Relaxed structures: CsPt2Se3

Hydrostatic pressure was applied to CsPt2Se3. The atoms and the lattice relaxed at each pressure.

CsPt2Se3 (R-3m), at 2 GPa, relaxed in PBE (GPAW):
{"group": "R-3m", "cell": {"a": 7.467, "c": 20.694}, "sites": [["Cs", "6c", 0, 0, 0.1985], ["Pt", "3a", 0, 0, 0], ["Pt", "9e", 0, 0.5, 0], ["Se", "18h", 0.0092, 0.5046, 0.2733]]}

CsPt2Se3 (R-3m), at 4 GPa, relaxed in PBE (GPAW):
{"group": "R-3m", "cell": {"a": 7.398, "c": 19.987}, "sites": [["Cs", "6c", 0, 0, 0.1989], ["Pt", "3a", 0, 0, 0], ["Pt", "9e", 0, 0.5, 0], ["Se", "18h", 0.0096, 0.5048, 0.2704]]}

CsPt2Se3 (R-3m), at 6 GPa, relaxed in PBE (GPAW):
{"group": "R-3m", "cell": {"a": 7.339, "c": 19.467}, "sites": [["Cs", "6c", 0, 0, 0.1997], ["Pt", "3a", 0, 0, 0], ["Pt", "9e", 0, 0.5, 0], ["Se", "18h", 0.01, 0.505, 0.268]]}
